Relaxed structures: TiSi2

In TiSi2, one Si atom in 24 was replaced by V, W or Re. All runs used one cell of 36 atoms, in which the atoms and the lattice relaxed.

V substituting for Si in TiSi2 (Fddd), 1 in 24, relaxed in r2SCAN:
36
Lattice="0 8.2092 0 7.1478 0 4.2572 7.1874 0 -4.3234" pbc="T T T"
Ti 7.193 4.152 -4.315
Si 7.236 6.949 -4.283
V 8.372 0.464 -2.184
Ti 5.969 2.04 -2.177
Si 8.372 3.204 -2.184
Si 5.965 4.82 -2.167
Ti 8.372 6.041 -2.184
Si 6.013 7.517 -2.148
Ti 2.416 0.027 -0.07
Ti 11.946 0 -0.055
Si 9.496 1.383 -0.062
Si 11.946 2.78 -0.055
Ti 9.551 4.152 -0.052
Si 11.946 5.429 -0.055
Si 9.508 6.949 -0.084
Ti 7.141 0.027 0.026
Si 4.778 1.324 -0.022
Si 0.061 1.383 0.017
Si 2.377 2.758 0.003
Si 7.18 2.758 -0.047
Ti 4.778 4.099 -0.022
Si 2.417 5.436 -0.041
Si 7.14 5.436 -0.004
Si 4.778 6.883 -0.022
Si 10.734 0.748 2.054
Ti 3.588 2.04 2.133
Ti 8.352 2.079 2.107
Si 5.968 3.389 2.126
Si 10.737 3.389 2.087
Si 3.592 4.82 2.123
Si 8.352 4.84 2.107
Ti 5.959 6.184 2.147
Ti 10.746 6.184 2.066
Si 3.544 7.517 2.104
Si 8.352 7.503 2.107
Si 5.97 0.748 2.159

V substituting for Si in TiSi2 (Fddd), 1 in 24, relaxed in PBEsol:
36
Lattice="0 8.1589 0 7.1191 0 4.2467 7.1554 0 -4.3076" pbc="T T T"
Ti 7.161 4.124 -4.301
Si 7.196 6.889 -4.272
V 8.336 0.475 -2.174
Ti 5.947 2.027 -2.169
Si 8.336 3.205 -2.174
Si 5.942 4.778 -2.159
Ti 8.336 6.01 -2.174
Si 5.983 7.478 -2.142
Ti 2.401 0.026 -0.062
Ti 11.895 -0.001 -0.051
Si 9.457 1.377 -0.059
Si 11.895 2.75 -0.051
Si 11.895 5.409 -0.051
Si 9.475 6.889 -0.076
Ti 7.115 0.026 0.022
Si 4.758 1.326 -0.02
Si 0.059 1.377 0.018
Si 2.372 2.737 -0.001
Si 7.144 2.737 -0.04
Ti 4.758 4.075 -0.02
Ti 9.511 4.124 -0.047
Si 2.404 5.413 -0.037
Si 7.112 5.413 -0.003
Si 4.758 6.831 -0.02
Si 10.69 0.733 2.055
Ti 3.57 2.027 2.128
Ti 8.318 2.066 2.103
Si 5.943 3.378 2.121
Si 10.693 3.378 2.085
Si 3.574 4.778 2.118
Si 8.318 4.8 2.103
Ti 5.934 6.144 2.14
Ti 10.702 6.144 2.066
Si 3.534 7.478 2.102
Si 8.318 7.466 2.103
Si 5.945 0.733 2.151

V substituting for Si in TiSi2 (Fddd), 1 in 24, relaxed in HSE06:
36
Lattice="0 8.2035 0 7.1339 0 4.2365 7.1738 0 -4.3031" pbc="T T T"
Ti 7.178 4.152 -4.296
Si 7.226 6.929 -4.263
V 8.356 0.448 -2.174
Ti 5.96 2.04 -2.167
Si 8.356 3.222 -2.174
Si 5.955 4.804 -2.156
Ti 8.356 6.03 -2.174
Si 6.003 7.53 -2.136
Ti 2.412 0.031 -0.068
Si 9.478 1.391 -0.063
Si 11.923 2.759 -0.055
Ti 9.534 4.152 -0.052
Si 11.923 5.434 -0.055
Si 9.486 6.929 -0.084
Ti 11.923 8.195 -0.055
Ti 7.127 0.031 0.024
Si 4.769 1.333 -0.022
Si 0.061 1.391 0.018
Si 2.375 2.75 0.002
Si 7.163 2.75 -0.046
Ti 4.769 4.097 -0.022
Si 2.412 5.444 -0.043
Si 7.126 5.444 -0.001
Si 4.769 6.873 -0.022
Si 10.714 0.735 2.042
Ti 3.579 2.04 2.122
Ti 8.336 2.075 2.096
Si 5.956 3.395 2.116
Si 10.717 3.395 2.076
Si 3.583 4.804 2.112
Si 8.336 4.824 2.096
Ti 5.947 6.178 2.138
Ti 10.726 6.178 2.054
Si 3.536 7.53 2.092
Si 8.336 7.511 2.096
Si 5.958 0.735 2.15

W substituting for Si in TiSi2 (Fddd), 1 in 24, relaxed in r2SCAN:
36
Lattice="0 8.2242 0 7.1531 0 4.261 7.1996 0 -4.3391" pbc="T T T"
Ti 7.205 4.16 -4.331
Si 7.246 6.959 -4.305
W 8.384 0.454 -2.196
Ti 5.983 2.04 -2.189
Ti 10.785 2.04 -2.202
Si 8.384 3.226 -2.196
Si 5.974 4.834 -2.177
Ti 8.384 6.055 -2.196
Si 5.998 7.514 -2.152
Ti 2.431 0.032 -0.091
Ti 11.961 -0.001 -0.065
Si 9.522 1.392 -0.053
Si 11.961 2.788 -0.065
Ti 9.563 4.16 -0.06
Si 11.961 5.434 -0.065
Si 9.522 6.959 -0.086
Ti 7.138 0.032 0.039
Si 4.784 1.338 -0.026
Si 0.047 1.392 0.001
Si 2.381 2.776 -0.003
Si 7.188 2.776 -0.049
Ti 4.784 4.11 -0.026
Si 2.422 5.44 -0.046
Si 7.147 5.44 -0.006
Si 4.784 6.892 -0.026
Si 10.755 0.749 2.047
Ti 8.361 2.082 2.104
Si 5.972 3.395 2.125
Si 10.75 3.395 2.084
Si 3.595 4.834 2.125
Si 8.361 4.847 2.104
Ti 5.964 6.192 2.148
Ti 10.758 6.192 2.061
Si 3.571 7.514 2.1
Si 8.361 7.508 2.104
Si 5.966 0.749 2.162

W substituting for Si in TiSi2 (Fddd), 1 in 24, relaxed in PBEsol:
36
Lattice="0 8.1742 0 7.1228 0 4.2495 7.1679 0 -4.3254" pbc="T T T"
Ti 7.173 4.132 -4.319
Si 7.208 6.901 -4.295
W 8.348 0.463 -2.188
Ti 5.96 2.026 -2.183
Ti 10.735 2.026 -2.193
Si 8.348 3.226 -2.188
Si 5.951 4.79 -2.17
Ti 8.348 6.023 -2.188
Si 5.967 7.473 -2.147
Ti 2.416 0.032 -0.085
Ti 11.909 0 -0.063
Si 11.909 2.761 -0.063
Ti 9.522 4.132 -0.057
Si 11.909 5.415 -0.063
Si 9.487 6.901 -0.081
Ti 7.111 0.032 0.034
Si 4.764 1.34 -0.025
Si 0.043 1.389 -0.001
Si 9.484 1.389 -0.049
Si 2.375 2.754 -0.006
Si 7.153 2.754 -0.045
Ti 4.764 4.087 -0.025
Si 2.409 5.418 -0.043
Si 7.118 5.418 -0.008
Si 4.764 6.84 -0.025
Si 10.71 0.733 2.046
Ti 8.325 2.069 2.099
Si 5.946 3.384 2.119
Si 10.704 3.384 2.08
Si 3.576 4.79 2.119
Si 8.325 4.807 2.099
Ti 5.938 6.153 2.14
Ti 10.712 6.153 2.059
Si 3.56 7.473 2.096
Si 8.325 7.472 2.099
Si 5.94 0.733 2.152

W substituting for Si in TiSi2 (Fddd), 1 in 24, relaxed in HSE06:
36
Lattice="0 8.2165 0 7.1413 0 4.2411 7.1888 0 -4.3206" pbc="T T T"
Ti 7.194 4.157 -4.315
Si 7.238 6.94 -4.286
W 8.371 0.44 -2.187
Ti 5.976 2.038 -2.18
Ti 10.766 2.038 -2.194
Si 8.371 3.238 -2.187
Si 5.968 4.818 -2.168
Ti 8.371 6.049 -2.187
Si 5.985 7.524 -2.143
Ti 2.432 0.033 -0.095
Si 9.5 1.399 -0.058
Si 11.942 2.77 -0.066
Ti 9.549 4.157 -0.059
Si 11.942 5.44 -0.066
Si 9.504 6.94 -0.088
Ti 11.942 8.213 -0.066
Ti 7.122 0.033 0.042
Si 4.777 1.346 -0.026
Si 0.053 1.399 0.005
Si 2.379 2.766 -0.004
Si 7.174 2.766 -0.049
Ti 4.777 4.107 -0.026
Si 2.418 5.446 -0.048
Si 7.135 5.446 -0.005
Si 4.777 6.876 -0.026
Si 10.738 0.736 2.031
Ti 10.74 6.187 2.047
Ti 8.347 2.078 2.094
Si 5.961 3.4 2.115
Si 10.734 3.4 2.073
Si 3.585 4.818 2.115
Si 8.347 4.829 2.094
Ti 5.954 6.187 2.141
Si 3.569 7.524 2.09
Si 8.347 7.517 2.094
Si 5.957 0.736 2.157

Re substituting for Si in TiSi2 (Fddd), 1 in 24, relaxed in r2SCAN:
36
Lattice="0 8.2144 0 7.157 0 4.2483 7.2068 0 -4.332" pbc="T T T"
Ti 7.212 4.149 -4.318
Si 7.242 6.949 -4.302
Re 8.391 0.397 -2.194
Ti 5.992 2.037 -2.177
Si 8.391 3.162 -2.194
Si 5.979 4.832 -2.174
Ti 8.391 6.066 -2.194
Si 6.007 7.528 -2.166
Ti 2.431 0.043 -0.083
Ti 11.97 0.006 -0.07
Si 9.51 1.374 -0.092
Si 11.97 2.786 -0.07
Ti 9.57 4.149 -0.07
Si 11.97 5.437 -0.07
Si 9.541 6.949 -0.086
Ti 7.145 0.043 0.028
Si 4.788 1.341 -0.028
Si 0.066 1.374 0.037
Si 2.394 2.797 -0.017
Si 7.182 2.797 -0.039
Ti 4.788 4.112 -0.028
Si 2.423 5.436 -0.043
Si 7.153 5.436 -0.013
Si 4.788 6.889 -0.028
Si 10.76 0.748 2.035
Ti 3.584 2.037 2.121
Ti 8.366 2.069 2.096
Si 5.982 3.393 2.121
Si 10.751 3.393 2.071
Si 3.597 4.832 2.118
Si 8.366 4.837 2.096
Ti 5.969 6.181 2.139
Ti 10.764 6.181 2.054
Si 3.569 7.528 2.11
Si 8.366 7.502 2.096
Si 5.973 0.748 2.157

Re substituting for Si in TiSi2 (Fddd), 1 in 24, relaxed in PBEsol:
36
Lattice="0 8.1643 0 7.1233 0 4.2385 7.172 0 -4.3205" pbc="T T T"
Ti 7.178 4.121 -4.309
Si 7.2 6.888 -4.298
Re 8.351 0.418 -2.188
Ti 5.97 2.019 -2.173
Si 8.351 3.178 -2.188
Si 5.957 4.786 -2.168
Ti 8.351 6.043 -2.188
Si 5.974 7.48 -2.159
Ti 2.415 0.042 -0.077
Ti 11.913 0.007 -0.068
Si 9.468 1.372 -0.084
Si 11.913 2.757 -0.068
Ti 9.525 4.121 -0.066
Si 11.913 5.415 -0.068
Si 9.502 6.888 -0.077
Ti 7.115 0.042 0.023
Si 4.765 1.344 -0.027
Si 0.062 1.372 0.029
Si 2.384 2.771 -0.018
Si 7.146 2.771 -0.037
Ti 4.765 4.091 -0.027
Si 2.408 5.417 -0.04
Si 7.122 5.417 -0.015
Si 4.765 6.839 -0.027
Si 10.71 0.732 2.036
Si 5.943 0.732 2.148
Ti 3.561 2.019 2.118
Ti 8.327 2.059 2.092
Si 5.95 3.381 2.116
Si 10.703 3.381 2.068
Si 3.574 4.786 2.113
Si 8.327 4.798 2.092
Ti 5.939 6.141 2.13
Ti 10.715 6.141 2.053
Si 3.556 7.48 2.105
Si 8.327 7.465 2.092

Re substituting for Si in TiSi2 (Fddd), 1 in 24, relaxed in HSE06:
36
Lattice="0 8.2084 0 7.1451 0 4.2263 7.1967 0 -4.3128" pbc="T T T"
Si 7.267 1.38 -4.268
Ti 7.202 4.149 -4.299
Si 7.235 6.933 -4.279
Re 8.379 0.366 -2.185
Ti 5.983 2.04 -2.166
Si 8.379 3.166 -2.185
Si 5.973 4.817 -2.165
Ti 8.379 6.055 -2.185
Si 5.995 7.542 -2.157
Ti 2.431 0.047 -0.087
Ti 11.951 0 -0.072
Si 9.491 1.38 -0.103
Si 11.951 2.768 -0.072
Ti 9.555 4.149 -0.071
Si 11.951 5.444 -0.072
Si 9.523 6.933 -0.092
Ti 7.13 0.047 0.029
Si 4.781 1.353 -0.029
Si 2.394 2.79 -0.019
Si 7.167 2.79 -0.038
Ti 4.781 4.111 -0.029
Si 2.421 5.441 -0.047
Si 7.14 5.441 -0.011
Si 4.781 6.875 -0.029
Si 10.742 0.738 2.016
Ti 10.748 6.178 2.038
Ti 3.578 2.04 2.108
Ti 8.353 2.064 2.084
Si 5.972 3.398 2.112
Si 10.734 3.398 2.057
Si 3.588 4.817 2.108
Si 8.353 4.821 2.084
Ti 5.958 6.178 2.131
Si 3.566 7.542 2.1
Si 8.353 7.51 2.084
Si 5.964 0.738 2.153
